Relaxed structures: Ca4Al6O13

In Ca4Al6O13, one Al atom in 12 was replaced by Fe, Ni or Cu. All runs used one cell of 46 atoms, in which the atoms and the lattice relaxed.

Fe substituting for Al in Ca4Al6O13 (I-43m), 1 in 12, spin-polarized, relaxed in HSE06:
{"group": "P-4", "cell": {"a": 8.824, "c": 8.811}, "sites": [["Al", "1a", 0, 0, 0], ["Al", "1c", 0.5, 0.5, 0], ["Al", "1d", 0.5, 0.5, 0.5], ["Al", "4h", 0.0052, 0.2537, 0.7539], ["Al", "4h", 0.2505, 0.5048, 0.7523], ["Ca", "4h", 0.15, 0.342, 0.0995], ["Ca", "4h", 0.1596, 0.6463, 0.4069], ["Fe", "1b", 0, 0, 0.5], ["O", "2g", 0, 0.5, 0.2532], ["O", "4h", 0.0848, 0.8562, 0.8928], ["O", "4h", 0.1009, 0.1432, 0.6185], ["O", "4h", 0.1375, 0.6422, 0.6628], ["O", "4h", 0.1406, 0.3675, 0.8447], ["O", "4h", 0.3557, 0.4165, 0.608], ["O", "4h", 0.3662, 0.595, 0.8867]]}

Fe substituting for Al in Ca4Al6O13 (I-43m), 1 in 12, spin-polarized, relaxed in PBEsol:
{"group": "P-4", "cell": {"a": 8.804, "c": 8.799}, "sites": [["Al", "1a", 0, 0, 0], ["Al", "1c", 0.5, 0.5, 0], ["Al", "1d", 0.5, 0.5, 0.5], ["Al", "4h", 0.0045, 0.2532, 0.7537], ["Al", "4h", 0.2504, 0.5043, 0.7521], ["Ca", "4h", 0.1492, 0.3435, 0.1002], ["Ca", "4h", 0.1578, 0.6459, 0.4059], ["Fe", "1b", 0, 0, 0.5], ["O", "2g", 0, 0.5, 0.2529], ["O", "4h", 0.0881, 0.857, 0.8921], ["O", "4h", 0.1029, 0.1417, 0.619], ["O", "4h", 0.137, 0.6414, 0.6599], ["O", "4h", 0.1398, 0.3675, 0.8469], ["O", "4h", 0.3564, 0.4132, 0.6086], ["O", "4h", 0.3664, 0.5972, 0.8862]]}

Fe substituting for Al in Ca4Al6O13 (I-43m), 1 in 12, spin-polarized, relaxed in r2SCAN:
{"group": "P-4", "cell": {"a": 8.817, "c": 8.806}, "sites": [["Al", "1a", 0, 0, 0], ["Al", "1c", 0.5, 0.5, 0], ["Al", "1d", 0.5, 0.5, 0.5], ["Al", "4h", 0.0063, 0.2535, 0.7539], ["Al", "4h", 0.2504, 0.5059, 0.7524], ["Ca", "4h", 0.1486, 0.3412, 0.0998], ["Ca", "4h", 0.1604, 0.6447, 0.407], ["Fe", "1b", 0, 0, 0.5], ["O", "2g", 0, 0.5, 0.2533], ["O", "4h", 0.084, 0.8551, 0.8936], ["O", "4h", 0.1028, 0.1419, 0.6195], ["O", "4h", 0.1369, 0.643, 0.6626], ["O", "4h", 0.1411, 0.3682, 0.845], ["O", "4h", 0.3543, 0.4177, 0.6071], ["O", "4h", 0.3672, 0.5964, 0.886]]}

Fe substituting for Al in Ca4Al6O13 (I-43m), 1 in 12, spin-polarized, relaxed in r2SCAN+rVV10:
{"group": "P-4", "cell": {"a": 8.792, "c": 8.782}, "sites": [["Al", "1a", 0, 0, 0], ["Al", "1c", 0.5, 0.5, 0], ["Al", "1d", 0.5, 0.5, 0.5], ["Al", "4h", 0.0081, 0.2534, 0.7538], ["Al", "4h", 0.2503, 0.5079, 0.7525], ["Ca", "4h", 0.1464, 0.34, 0.1], ["Ca", "4h", 0.1618, 0.6424, 0.4067], ["Fe", "1b", 0, 0, 0.5], ["O", "2g", 0, 0.5, 0.2533], ["O", "4h", 0.0828, 0.8532, 0.895], ["O", "4h", 0.1053, 0.1396, 0.6211], ["O", "4h", 0.1358, 0.6443, 0.6619], ["O", "4h", 0.142, 0.3693, 0.8455], ["O", "4h", 0.3523, 0.4192, 0.6058], ["O", "4h", 0.369, 0.5987, 0.8849]]}

Ni substituting for Al in Ca4Al6O13 (I-43m), 1 in 12, spin-polarized, relaxed in HSE06:
{"group": "P-4", "cell": {"a": 8.817, "c": 8.805}, "sites": [["Al", "1a", 0, 0, 0], ["Al", "1c", 0.5, 0.5, 0], ["Al", "1d", 0.5, 0.5, 0.5], ["Al", "4h", 0.0016, 0.252, 0.7524], ["Al", "4h", 0.2504, 0.5014, 0.7514], ["Ca", "4h", 0.1525, 0.3444, 0.0982], ["Ca", "4h", 0.1561, 0.6497, 0.4063], ["Ni", "1b", 0, 0, 0.5], ["O", "2g", 0, 0.5, 0.2517], ["O", "4h", 0.0879, 0.8591, 0.8908], ["O", "4h", 0.0968, 0.1439, 0.6142], ["O", "4h", 0.1391, 0.6403, 0.6621], ["O", "4h", 0.1397, 0.3634, 0.8424], ["O", "4h", 0.3586, 0.4128, 0.6095], ["O", "4h", 0.3629, 0.5918, 0.8885]]}

Ni substituting for Al in Ca4Al6O13 (I-43m), 1 in 12, spin-polarized, relaxed in PBEsol:
{"group": "P-4", "cell": {"a": 8.799, "c": 8.795}, "sites": [["Al", "1a", 0, 0, 0], ["Al", "1c", 0.5, 0.5, 0], ["Al", "1d", 0.5, 0.5, 0.5], ["Al", "4h", 0.0003, 0.2516, 0.7523], ["Al", "4h", 0.2504, 0.5004, 0.7511], ["Ca", "4h", 0.1522, 0.3463, 0.099], ["Ca", "4h", 0.1539, 0.6495, 0.4054], ["Ni", "1b", 0, 0, 0.5], ["O", "2g", 0, 0.5, 0.2514], ["O", "4h", 0.0917, 0.8605, 0.8897], ["O", "4h", 0.0989, 0.144, 0.6143], ["O", "4h", 0.1386, 0.3632, 0.8447], ["O", "4h", 0.139, 0.6392, 0.6595], ["O", "4h", 0.36, 0.409, 0.6106], ["O", "4h", 0.3626, 0.5935, 0.8884]]}

Ni substituting for Al in Ca4Al6O13 (I-43m), 1 in 12, spin-polarized, relaxed in r2SCAN:
{"group": "P-4", "cell": {"a": 8.813, "c": 8.802}, "sites": [["Al", "1a", 0, 0, 0], ["Al", "1c", 0.5, 0.5, 0], ["Al", "1d", 0.5, 0.5, 0.5], ["Al", "4h", 0.0014, 0.252, 0.7525], ["Al", "4h", 0.2504, 0.5012, 0.7515], ["Ca", "4h", 0.1524, 0.3446, 0.0987], ["Ca", "4h", 0.1558, 0.6493, 0.4064], ["Ni", "1b", 0, 0, 0.5], ["O", "2g", 0, 0.5, 0.2518], ["O", "4h", 0.0883, 0.8593, 0.8906], ["O", "4h", 0.0975, 0.1446, 0.6141], ["O", "4h", 0.1391, 0.6402, 0.6621], ["O", "4h", 0.1396, 0.3634, 0.8428], ["O", "4h", 0.3586, 0.4125, 0.6095], ["O", "4h", 0.3628, 0.5919, 0.8885]]}

Ni substituting for Al in Ca4Al6O13 (I-43m), 1 in 12, spin-polarized, relaxed in r2SCAN+rVV10:
{"group": "P-4", "cell": {"a": 8.792, "c": 8.781}, "sites": [["Al", "1a", 0, 0, 0], ["Al", "1c", 0.5, 0.5, 0], ["Al", "1d", 0.5, 0.5, 0.5], ["Al", "4h", 0.0019, 0.2519, 0.7524], ["Al", "4h", 0.2503, 0.5018, 0.7515], ["Ca", "4h", 0.1515, 0.3445, 0.099], ["Ca", "4h", 0.156, 0.6484, 0.4061], ["Ni", "1b", 0, 0, 0.5], ["O", "2g", 0, 0.5, 0.2517], ["O", "4h", 0.0884, 0.8589, 0.8909], ["O", "4h", 0.0986, 0.1438, 0.6146], ["O", "4h", 0.1388, 0.6405, 0.6615], ["O", "4h", 0.1398, 0.3637, 0.8433], ["O", "4h", 0.358, 0.4126, 0.6092], ["O", "4h", 0.3634, 0.593, 0.8881]]}

Cu substituting for Al in Ca4Al6O13 (I-43m), 1 in 12, relaxed in HSE06:
{"group": "P-4", "cell": {"a": 8.847, "c": 8.379}, "sites": [["Al", "1a", 0, 0, 0], ["Al", "1c", 0.5, 0.5, 0], ["Al", "1d", 0.5, 0.5, 0.5], ["Al", "4h", 0.016, 0.7479, 0.7334], ["Al", "4h", 0.2504, 0.4775, 0.7469], ["Ca", "4h", 0.1364, 0.6739, 0.395], ["Ca", "4h", 0.1725, 0.3552, 0.0985], ["Cu", "1b", 0, 0, 0.5], ["O", "2g", 0, 0.5, 0.2387], ["O", "4h", 0.0647, 0.1891, 0.5473], ["O", "4h", 0.0996, 0.8781, 0.8668], ["O", "4h", 0.139, 0.3327, 0.8299], ["O", "4h", 0.148, 0.6213, 0.6577], ["O", "4h", 0.3367, 0.5675, 0.9082], ["O", "4h", 0.381, 0.3898, 0.6217]]}

Cu substituting for Al in Ca4Al6O13 (I-43m), 1 in 12, relaxed in PBEsol:
{"group": "P-4", "cell": {"a": 8.805, "c": 8.308}, "sites": [["Al", "1a", 0, 0, 0], ["Al", "1c", 0.5, 0.5, 0], ["Al", "1d", 0.5, 0.5, 0.5], ["Al", "4h", 0.0201, 0.7506, 0.7303], ["Al", "4h", 0.2493, 0.4744, 0.746], ["Ca", "4h", 0.133, 0.6761, 0.3885], ["Ca", "4h", 0.1751, 0.3592, 0.0968], ["Cu", "1b", 0, 0, 0.5], ["O", "2g", 0, 0.5, 0.2352], ["O", "4h", 0.066, 0.1916, 0.5417], ["O", "4h", 0.106, 0.8823, 0.864], ["O", "4h", 0.1375, 0.3274, 0.8291], ["O", "4h", 0.15, 0.6199, 0.6522], ["O", "4h", 0.3294, 0.5642, 0.9144], ["O", "4h", 0.3848, 0.6137, 0.374]]}

Cu substituting for Al in Ca4Al6O13 (I-43m), 1 in 12, relaxed in r2SCAN:
{"group": "P-4", "cell": {"a": 8.834, "c": 8.312}, "sites": [["Al", "1a", 0, 0, 0], ["Al", "1c", 0.5, 0.5, 0], ["Al", "1d", 0.5, 0.5, 0.5], ["Al", "4h", 0.0188, 0.7493, 0.7314], ["Al", "4h", 0.2493, 0.4753, 0.7463], ["Ca", "4h", 0.1348, 0.6764, 0.3895], ["Ca", "4h", 0.1757, 0.3577, 0.0979], ["Cu", "1b", 0, 0, 0.5], ["O", "2g", 0, 0.5, 0.2361], ["O", "4h", 0.0645, 0.1909, 0.5438], ["O", "4h", 0.1028, 0.8806, 0.865], ["O", "4h", 0.138, 0.3291, 0.8281], ["O", "4h", 0.1498, 0.6207, 0.6553], ["O", "4h", 0.3313, 0.5631, 0.9133], ["O", "4h", 0.3843, 0.3876, 0.6246]]}

Cu substituting for Al in Ca4Al6O13 (I-43m), 1 in 12, relaxed in r2SCAN+rVV10:
{"group": "P-4", "cell": {"a": 8.81, "c": 8.23}, "sites": [["Al", "1a", 0, 0, 0], ["Al", "1c", 0.5, 0.5, 0], ["Al", "1d", 0.5, 0.5, 0.5], ["Al", "4h", 0.0206, 0.75, 0.7298], ["Al", "4h", 0.2486, 0.4737, 0.7462], ["Ca", "4h", 0.1339, 0.6784, 0.3848], ["Ca", "4h", 0.178, 0.3591, 0.0988], ["Cu", "1b", 0, 0, 0.5], ["O", "2g", 0, 0.5, 0.2344], ["O", "4h", 0.0642, 0.1918, 0.5404], ["O", "4h", 0.105, 0.8827, 0.8629], ["O", "4h", 0.1377, 0.3261, 0.8274], ["O", "4h", 0.1509, 0.6199, 0.6532], ["O", "4h", 0.3274, 0.5607, 0.9173], ["O", "4h", 0.3859, 0.6129, 0.3727]]}
